Relaxed structures: Ta5W4Ru

In Ta5W4Ru, a fraction x of the Ru atoms was replaced by Co. Every composition used one cell of 20 atoms with 2 of these sites, and the atoms and the lattice relaxed.

Ta5W4Ru (P4/mmm), relaxed in PBEsol:
{"group": "P4/mmm", "cell": {"a": 3.193, "c": 16.007}, "sites": [["Ru", "1d", 0.5, 0.5, 0.5], ["Ta", "1a", 0, 0, 0], ["Ta", "2g", 0, 0, 0.202], ["Ta", "2g", 0, 0, 0.4011], ["W", "2h", 0.5, 0.5, 0.1005], ["W", "2h", 0.5, 0.5, 0.3023]]}

Ta5W4Ru (P4/mmm), relaxed in r2SCAN+rVV10:
{"group": "P4/mmm", "cell": {"a": 3.2, "c": 16.069}, "sites": [["Ru", "1d", 0.5, 0.5, 0.5], ["Ta", "1a", 0, 0, 0], ["Ta", "2g", 0, 0, 0.202], ["Ta", "2g", 0, 0, 0.401], ["W", "2h", 0.5, 0.5, 0.1005], ["W", "2h", 0.5, 0.5, 0.3024]]}

Ta10W8CoRu (I4/mmm), relaxed in PBEsol:
{"group": "I4/mmm", "cell": {"a": 4.513, "c": 31.791}, "sites": [["Co", "2b", 0, 0, 0.5], ["Ru", "2a", 0, 0, 0], ["Ta", "4d", 0, 0.5, 0.25], ["Ta", "8g", 0, 0.5, 0.048], ["Ta", "8g", 0, 0.5, 0.1482], ["W", "4e", 0, 0, 0.0978], ["W", "4e", 0, 0, 0.1993], ["W", "4e", 0, 0, 0.3006], ["W", "4e", 0, 0, 0.4025]]}

Ta10W8CoRu (I4/mmm), relaxed in r2SCAN+rVV10:
{"group": "I4/mmm", "cell": {"a": 4.522, "c": 31.929}, "sites": [["Co", "2b", 0, 0, 0.5], ["Ru", "2a", 0, 0, 0], ["Ta", "4d", 0, 0.5, 0.25], ["Ta", "8g", 0, 0.5, 0.0481], ["Ta", "8g", 0, 0.5, 0.1483], ["W", "4e", 0, 0, 0.0979], ["W", "4e", 0, 0, 0.1993], ["W", "4e", 0, 0, 0.3006], ["W", "4e", 0, 0, 0.4026]]}

Ta5W4Co (P4/mmm), relaxed in PBEsol:
{"group": "P4/mmm", "cell": {"a": 3.19, "c": 15.749}, "sites": [["Co", "1d", 0.5, 0.5, 0.5], ["Ta", "1a", 0, 0, 0], ["Ta", "2g", 0, 0, 0.2054], ["Ta", "2g", 0, 0, 0.407], ["W", "2h", 0.5, 0.5, 0.1022], ["W", "2h", 0.5, 0.5, 0.3076]]}

Ta5W4Co (P4/mmm), relaxed in r2SCAN+rVV10:
{"group": "P4/mmm", "cell": {"a": 3.196, "c": 15.813}, "sites": [["Co", "1d", 0.5, 0.5, 0.5], ["Ta", "1a", 0, 0, 0], ["Ta", "2g", 0, 0, 0.2054], ["Ta", "2g", 0, 0, 0.4068], ["W", "2h", 0.5, 0.5, 0.1022], ["W", "2h", 0.5, 0.5, 0.3077]]}
